Relaxed structures: HfSnO4

Films of HfSnO4 with (110) faces were cut to different thicknesses. Each has the bulk's composition, and bare surfaces. Indices refer to the conventional cell of the ordered crystal (I41md). On the tetragonal axes of the simpler crystal in which Hf and Sn aren't told apart, (110) is of the type {100}. The in-plane lattice was held at the bulk's, and all atoms relaxed.

The (110) surface of HfSnO4 (I41md), 4.8 Å film, relaxed in PBEsol (VASP):
12
Lattice="5.7727 0.0001 0 -2.19 5.3412 0 0 0 17.2716" pbc="T T F"
O 0.272 1.736 6.42
O 1.971 4.498 6.482
Hf 1.595 2.807 7.413
Sn 5.613 0.106 7.469
O 3.562 3.429 8.153
O 1.717 0.778 8.302
O 0.622 3.449 8.97
O 4.657 0.759 9.119
Sn 4.518 2.776 9.802
Hf 2.69 0.136 9.858
O 3.066 1.827 10.789
O -0.823 4.407 10.852

The (110) surface of HfSnO4 (I41md), 7.2 Å film, relaxed in r2SCAN (VASP):
18
Lattice="5.7712 -0.0006 0 -2.1902 5.3395 0 0 0 19.6687" pbc="T T F"
O 0.308 1.723 6.44
O 2.167 4.36 6.439
Hf 1.682 2.723 7.416
Sn 5.743 0.029 7.45
O 1.791 0.697 8.251
O 3.609 3.41 8.291
O 0.642 3.455 8.928
O 4.617 0.766 8.976
Hf 2.893 0.011 9.834
Sn -1.092 2.675 9.834
O 2.937 1.892 10.692
O -1.028 4.574 10.741
O -0.005 1.963 11.378
O 1.756 4.591 11.417
Sn 1.829 2.654 12.218
Hf -2.099 5.26 12.253
O 1.421 0.989 13.23
O 3.268 3.608 13.228

The (110) surface of HfSnO4 (I41md), 7.2 Å film, relaxed in PBEsol (VASP):
18
Lattice="5.7727 0.0001 0 -2.19 5.3412 0 0 0 19.6687" pbc="T T F"
O 0.315 1.726 6.436
O 2.179 4.351 6.435
Sn 5.749 0.03 7.447
Hf 1.685 2.722 7.425
O 1.803 0.699 8.244
O 3.615 3.399 8.281
O 0.648 3.46 8.931
O 4.619 0.755 8.981
Hf 2.894 0.011 9.834
Sn -1.093 2.674 9.834
O 2.928 1.89 10.688
O -1.025 4.583 10.738
O -0.018 1.964 11.388
O 1.754 4.604 11.424
Sn 1.828 2.66 12.222
Hf -2.102 5.262 12.244
O 1.407 0.996 13.234
O 3.268 3.617 13.233

The (110) surface of HfSnO4 (I41md), 9.6 Å film, relaxed in r2SCAN (VASP):
24
Lattice="5.7712 -0.0006 0 -2.1902 5.3395 0 0 0 22.0658" pbc="T T F"
O 0.28 1.739 6.423
O 2.1 4.411 6.436
Hf 1.633 2.766 7.404
Sn 5.68 0.07 7.454
O 1.732 0.746 8.279
O 3.548 3.447 8.28
O 0.584 3.488 8.908
O 4.549 0.816 8.967
Hf 2.808 0.045 9.844
Sn 4.627 2.711 9.825
O 2.938 1.903 10.761
O -1.031 4.551 10.751
O 0.053 1.903 11.304
O 1.854 4.551 11.315
Hf 5.693 0.045 12.222
Sn 1.741 2.712 12.241
O 1.663 0.817 13.099
O 3.47 3.488 13.158
O 4.617 0.746 13.787
O 0.662 3.447 13.785
Sn 2.794 0.07 14.611
Hf 4.519 2.766 14.662
O 3.166 1.738 15.643
O -0.785 4.411 15.63

The (110) surface of HfSnO4 (I41md), 9.6 Å film, relaxed in PBEsol (VASP):
24
Lattice="5.7727 0.0001 0 -2.19 5.3412 0 0 0 22.0658" pbc="T T F"
O 0.283 1.743 6.419
O 2.112 4.404 6.428
Hf 1.633 2.768 7.409
Sn 5.681 0.074 7.452
O 1.738 0.754 8.277
O 3.55 3.438 8.268
O 0.588 3.5 8.907
O 4.545 0.808 8.973
Hf 2.8 0.049 9.85
Sn 4.627 2.714 9.82
O -1.035 4.555 10.75
O 2.938 1.901 10.765
O 0.052 1.901 11.301
O 1.851 4.555 11.316
Hf 5.686 0.049 12.216
Sn 1.74 2.714 12.246
O 1.658 0.808 13.093
O 3.474 3.5 13.159
O 4.624 0.754 13.789
O 0.664 3.438 13.798
Sn 2.795 0.074 14.614
Hf 4.519 2.768 14.656
O 3.17 1.743 15.647
O -0.774 4.403 15.638
